Relaxed structures: La2BiO2

The amount of Lu in La2BiO2 was varied, by putting it in place of one La atom in cells of 25 and 10 atoms. In each cell the atoms and the lattice relaxed.

Lu substituting for La in La2BiO2 (I4/mmm), 10% Lu, relaxed in r2SCAN (VASP):
{"group": "I4", "cell": {"a": 9.049, "c": 14.134}, "sites": [["Bi", "2a", 0, 0, 0.8001], ["Bi", "8c", 0.0945, 0.712, 0.2978], ["La", "2a", 0, 0, 0.4662], ["La", "8c", 0.1007, 0.7003, 0.9642], ["La", "8c", 0.1027, 0.6986, 0.6377], ["Lu", "2a", 0, 0, 0.1211], ["O", "4b", 0, 0.5, 0.0498], ["O", "8c", 0.097, 0.1947, 0.0514], ["O", "8c", 0.1012, 0.2012, 0.5521]]}

Lu substituting for La in La2BiO2 (I4/mmm), 10% Lu, relaxed in PBEsol (VASP):
{"group": "I4", "cell": {"a": 8.956, "c": 13.961}, "sites": [["Bi", "2a", 0, 0, 0.8001], ["Bi", "8c", 0.0949, 0.7128, 0.2977], ["La", "2a", 0, 0, 0.4657], ["La", "8c", 0.1006, 0.7003, 0.9635], ["La", "8c", 0.1026, 0.6985, 0.6383], ["Lu", "2a", 0, 0, 0.1221], ["O", "4b", 0, 0.5, 0.0498], ["O", "8c", 0.0973, 0.1951, 0.0514], ["O", "8c", 0.101, 0.2013, 0.5522]]}

Lu substituting for La in La2BiO2 (I4/mmm), 25% Lu, relaxed in r2SCAN (VASP):
10
Lattice="-4.0085 4.0085 0 -4.0067 -4.0067 0 -2.0034 -2.0034 7.0108" pbc="T T T"
Bi -4.007 -4.007 0.048
Bi -4.008 0.001 0.056
La -2.003 -2.003 2.238
Lu -6.011 -2.002 2.46
O -6.013 -3.962 3.458
O -7.97 -2.005 3.458
O -4.052 -2 3.458
O -6.009 -0.043 3.458
La -4.007 -4.007 4.701
La -4.008 0.001 4.708

Lu substituting for La in La2BiO2 (I4/mmm), 25% Lu, relaxed in PBEsol (VASP):
10
Lattice="-3.9689 3.9689 0 -3.9669 -3.9669 0 -1.9835 -1.9835 6.9255" pbc="T T T"
Bi -3.967 -3.967 0.051
Bi -3.968 0.001 0.057
La -1.983 -1.983 2.204
Lu -5.951 -1.982 2.414
O -5.954 -3.925 3.416
O -7.894 -1.985 3.416
O -4.008 -1.98 3.416
O -5.949 -0.04 3.416
La -3.967 -3.967 4.651
La -3.968 0.001 4.662
